Relaxed structures: Ga3Al11ZnP6As9

A second Zn atom was put on Al sites at different distances from the first, in Zn-doped GaAl4P2As3. All runs used one cell of 30 atoms, in which the atoms and the lattice relaxed.

Ga3Al11ZnP6As9 (Cm), relaxed in r2SCAN:
{"group": "Cm", "cell": {"a": 13.113, "b": 11.842, "c": 9.673, "beta": 119.29}, "sites": [["Al", "2a", 0.064, 0, 0.59], ["Al", "2a", 0.1619, 0.5, 0.9951], ["Al", "2a", 0.2626, 0, 0.4005], ["Al", "4b", 0.0659, 0.3347, 0.5928], ["Al", "4b", 0.161, 0.1673, 0.9974], ["Al", "4b", 0.2625, 0.3351, 0.4002], ["Al", "4b", 0.3727, 0.1676, 0.8114], ["As", "2a", 0.1684, 0.5, 0.7472], ["As", "2a", 0.2665, 0, 0.1498], ["As", "2a", 0.3667, 0.5, 0.5539], ["As", "4b", 0.1668, 0.1667, 0.7474], ["As", "4b", 0.2679, 0.3338, 0.1499], ["As", "4b", 0.3661, 0.1674, 0.5528], ["Ga", "2a", 0.4698, 0, 0.2006], ["Ga", "4b", 0.4706, 0.3329, 0.1987], ["P", "2a", 0.0652, 0, 0.3448], ["P", "2a", 0.4676, 0, 0.9536], ["P", "4b", 0.0652, 0.3337, 0.3464], ["P", "4b", 0.4679, 0.3329, 0.9532], ["Zn", "2a", 0.3744, 0.5, 0.8141]]}

Ga3Al11ZnP6As9 (Cm), relaxed in PBEsol:
{"group": "Cm", "cell": {"a": 13.098, "b": 11.81, "c": 9.658, "beta": 119.25}, "sites": [["Al", "2a", 0.0635, 0, 0.589], ["Al", "2a", 0.1615, 0.5, 0.9944], ["Al", "2a", 0.2622, 0, 0.4004], ["Al", "4b", 0.0657, 0.3349, 0.5923], ["Al", "4b", 0.1606, 0.1674, 0.9972], ["Al", "4b", 0.2622, 0.3354, 0.4001], ["Al", "4b", 0.3731, 0.1677, 0.8122], ["As", "2a", 0.1698, 0.5, 0.7475], ["As", "2a", 0.2668, 0, 0.1499], ["As", "2a", 0.3669, 0.5, 0.5561], ["As", "4b", 0.1669, 0.1667, 0.7471], ["As", "4b", 0.2683, 0.3339, 0.1501], ["As", "4b", 0.3661, 0.1675, 0.5531], ["Ga", "2a", 0.4699, 0, 0.2008], ["Ga", "4b", 0.4708, 0.3328, 0.1986], ["P", "2a", 0.0648, 0, 0.3439], ["P", "2a", 0.4676, 0, 0.9541], ["P", "4b", 0.0649, 0.3337, 0.3457], ["P", "4b", 0.4675, 0.3338, 0.953], ["Zn", "2a", 0.3748, 0.5, 0.815]]}

Ga3Al11ZnP6As9 (Cm), relaxed in r2SCAN+rVV10:
{"group": "Cm", "cell": {"a": 13.08, "b": 11.815, "c": 9.648, "beta": 119.31}, "sites": [["Al", "2a", 0.0639, 0, 0.59], ["Al", "2a", 0.1621, 0.5, 0.9951], ["Al", "2a", 0.2626, 0, 0.4005], ["Al", "4b", 0.0659, 0.3347, 0.5928], ["Al", "4b", 0.161, 0.1672, 0.9975], ["Al", "4b", 0.2625, 0.3351, 0.4003], ["Al", "4b", 0.3727, 0.1676, 0.8116], ["As", "2a", 0.1686, 0.5, 0.7471], ["As", "2a", 0.2666, 0, 0.1498], ["As", "2a", 0.3666, 0.5, 0.5543], ["As", "4b", 0.1667, 0.1667, 0.7473], ["As", "4b", 0.268, 0.3338, 0.1499], ["As", "4b", 0.366, 0.1674, 0.5528], ["Ga", "2a", 0.4698, 0, 0.2007], ["Ga", "4b", 0.4706, 0.3329, 0.1987], ["P", "2a", 0.0651, 0, 0.3445], ["P", "2a", 0.4676, 0, 0.9536], ["P", "4b", 0.065, 0.3337, 0.3461], ["P", "4b", 0.4678, 0.3331, 0.9532], ["Zn", "2a", 0.3745, 0.5, 0.8143]]}

Ga3Al10Zn2P6As9 (P1), close pair, relaxed in r2SCAN:
30
Lattice="6.5644 -5.9251 -0.0041 6.5333 5.8904 -0.0256 -4.7818 -0.0027 8.4587" pbc="T T T"
Al 6.612 -1.995 0.017
Al 6.587 1.966 0.021
Zn 0.081 0.028 0.065
P 8.946 -1.99 0.374
P 2.403 -0.028 0.38
P 8.939 1.94 0.36
Al 2.956 -1.97 1.587
Al 9.501 -0.033 1.582
Zn 2.907 1.96 1.557
As 5.357 -2.007 2.128
As 5.322 1.939 2.108
As 5.326 5.885 2.101
Al 5.905 -0.015 3.433
Al 5.884 3.92 3.42
Al 5.926 -3.98 3.473
As 1.788 1.948 3.747
As 1.794 -1.978 3.758
As 8.339 -0.03 3.752
Al 2.423 -3.943 5.08
Al 2.419 0.003 5.058
Al 2.403 3.914 5.056
P 4.754 -3.961 5.541
P 4.752 -0.02 5.51
P 4.735 3.913 5.5
Ga 5.306 1.951 6.736
Ga 5.305 -1.977 6.771
Ga -1.262 -0.013 6.782
As 1.184 -3.969 7.179
As 1.172 -0.018 7.169
As 1.17 3.929 7.165

Ga3Al10Zn2P6As9 (P1), close pair, relaxed in PBEsol:
30
Lattice="6.5516 -5.9066 -0.0042 6.5229 5.8746 -0.0251 -4.7732 -0.0032 8.4513" pbc="T T T"
Al 6.604 -1.988 0.019
Al 6.576 1.965 0.026
Zn 0.088 0.021 0.065
P 8.936 -1.991 0.374
P 2.394 -0.016 0.38
P 8.926 1.937 0.354
Zn 2.903 1.952 1.548
Al 2.949 -1.959 1.579
Al 9.484 -0.031 1.576
As 5.346 -2.001 2.128
As 5.298 1.936 2.105
As 5.325 5.871 2.089
Al 5.892 -0.011 3.436
Al 5.869 3.911 3.422
Al 5.913 -3.97 3.478
As 8.327 -0.029 3.746
As 1.793 1.943 3.724
As 1.79 -1.971 3.75
Al 2.421 -3.93 5.078
Al 2.416 0.007 5.054
Al 2.398 3.896 5.054
P 4.747 -3.948 5.543
P 4.745 -0.019 5.511
P 4.727 3.904 5.502
Ga 5.298 1.948 6.729
Ga 5.295 -1.97 6.765
Ga -1.265 -0.013 6.779
As 1.183 -3.968 7.178
As 1.165 -0.016 7.161
As 1.167 3.93 7.163

Ga3Al10Zn2P6As9 (P1), close pair, relaxed in r2SCAN+rVV10:
30
Lattice="6.5494 -5.9116 -0.0033 6.5129 5.871 -0.0249 -4.768 -0.0006 8.4399" pbc="T T T"
Al 6.594 -1.992 0.019
Al 6.565 1.959 0.022
Zn 0.084 0.027 0.064
P 8.923 -1.991 0.374
P 2.398 -0.028 0.379
P 8.913 1.93 0.359
Al 2.949 -1.965 1.584
Al 9.476 -0.037 1.578
Zn 2.897 1.953 1.554
As 5.343 -2.004 2.125
As 5.303 1.93 2.104
As 5.311 5.867 2.094
Al 5.89 -0.017 3.427
Al 5.864 3.907 3.413
Al 5.912 -3.972 3.466
As 1.789 -1.974 3.749
As 8.319 -0.035 3.744
As 1.785 1.941 3.736
Al 2.414 0.002 5.047
Al 2.395 3.9 5.046
Al 2.419 -3.934 5.07
P 4.745 -3.951 5.531
P 4.741 -0.023 5.5
P 4.721 3.9 5.491
Ga 5.292 1.944 6.722
Ga 5.292 -1.973 6.757
Ga -1.258 -0.011 6.767
As 1.164 3.92 7.15
As 1.184 -3.962 7.165
As 1.168 -0.019 7.153

Ga3Al10Zn2P6As9 (Cm), far pair, relaxed in r2SCAN:
{"group": "Cm", "cell": {"a": 13.099, "b": 11.782, "c": 9.719, "beta": 119.34}, "sites": [["Al", "2a", 0.0639, 0, 0.5875], ["Al", "2a", 0.1625, 0.5, 0.9956], ["Al", "4b", 0.066, 0.3345, 0.5914], ["Al", "4b", 0.161, 0.1653, 0.9963], ["Al", "4b", 0.2625, 0.3335, 0.3989], ["Al", "4b", 0.3737, 0.1678, 0.8109], ["As", "2a", 0.1675, 0.5, 0.7479], ["As", "2a", 0.2671, 0, 0.1519], ["As", "2a", 0.3666, 0.5, 0.5562], ["As", "4b", 0.1668, 0.1662, 0.7471], ["As", "4b", 0.2672, 0.3327, 0.1499], ["As", "4b", 0.3672, 0.1663, 0.5549], ["Ga", "2a", 0.4685, 0, 0.1992], ["Ga", "4b", 0.4708, 0.3338, 0.1997], ["P", "2a", 0.0645, 0, 0.3449], ["P", "2a", 0.4679, 0, 0.9542], ["P", "4b", 0.0651, 0.3336, 0.3463], ["P", "4b", 0.4678, 0.3334, 0.9551], ["Zn", "2a", 0.2597, 0, 0.3972], ["Zn", "2a", 0.3755, 0.5, 0.8143]]}

Ga3Al10Zn2P6As9 (Cm), far pair, relaxed in PBEsol:
{"group": "Cm", "cell": {"a": 13.07, "b": 11.751, "c": 9.709, "beta": 119.37}, "sites": [["Al", "2a", 0.0632, 0, 0.5859], ["Al", "2a", 0.1621, 0.5, 0.9951], ["Al", "4b", 0.0658, 0.3345, 0.5907], ["Al", "4b", 0.1607, 0.1652, 0.9959], ["Al", "4b", 0.2627, 0.3336, 0.3993], ["Al", "4b", 0.3741, 0.168, 0.8113], ["As", "2a", 0.1687, 0.5, 0.7482], ["As", "2a", 0.2674, 0, 0.1534], ["As", "2a", 0.3667, 0.5, 0.5584], ["As", "4b", 0.1667, 0.166, 0.7468], ["As", "4b", 0.2675, 0.3326, 0.1502], ["As", "4b", 0.3668, 0.1652, 0.5545], ["Ga", "2a", 0.4686, 0, 0.1992], ["Ga", "4b", 0.4711, 0.3338, 0.1998], ["P", "2a", 0.065, 0, 0.3443], ["P", "2a", 0.4678, 0, 0.9548], ["P", "4b", 0.0648, 0.3336, 0.3456], ["P", "4b", 0.4673, 0.3342, 0.9551], ["Zn", "2a", 0.2594, 0, 0.3971], ["Zn", "2a", 0.3759, 0.5, 0.8151]]}

Ga3Al10Zn2P6As9 (Cm), far pair, relaxed in r2SCAN+rVV10:
{"group": "Cm", "cell": {"a": 13.06, "b": 11.754, "c": 9.693, "beta": 119.32}, "sites": [["Al", "2a", 0.0638, 0, 0.5874], ["Al", "2a", 0.1626, 0.5, 0.9955], ["Al", "4b", 0.0659, 0.3345, 0.5914], ["Al", "4b", 0.1611, 0.1653, 0.9964], ["Al", "4b", 0.2626, 0.3334, 0.3991], ["Al", "4b", 0.3737, 0.1678, 0.8109], ["As", "2a", 0.1679, 0.5, 0.7478], ["As", "2a", 0.2671, 0, 0.1522], ["As", "2a", 0.3665, 0.5, 0.5564], ["As", "4b", 0.1668, 0.1662, 0.7471], ["As", "4b", 0.2673, 0.3327, 0.15], ["As", "4b", 0.367, 0.166, 0.5546], ["Ga", "2a", 0.4686, 0, 0.1993], ["Ga", "4b", 0.4709, 0.3338, 0.1997], ["P", "2a", 0.0645, 0, 0.3446], ["P", "2a", 0.468, 0, 0.9543], ["P", "4b", 0.0649, 0.3335, 0.3461], ["P", "4b", 0.4677, 0.3336, 0.955], ["Zn", "2a", 0.2597, 0, 0.3975], ["Zn", "2a", 0.3756, 0.5, 0.8145]]}

GaAl4P2As3 (Cm), relaxed in r2SCAN+rVV10:
{"group": "Cm", "cell": {"a": 13.085, "b": 3.945, "c": 9.666, "beta": 119.5}, "sites": [["Al", "2a", 0.096, 0.5, 0.4004], ["Al", "2a", 0.2053, 0, 0.8096], ["Al", "2a", 0.3994, 0, 0.5914], ["Al", "2a", 0.4961, 0.5, 0.9979], ["As", "2a", 0.0002, 0, 0.7475], ["As", "2a", 0.1002, 0.5, 0.1503], ["As", "2a", 0.2001, 0, 0.553], ["Ga", "2a", 0.3031, 0.5, 0.2004], ["P", "2a", 0.3012, 0.5, 0.9538], ["P", "2a", 0.3984, 0, 0.3455]]}
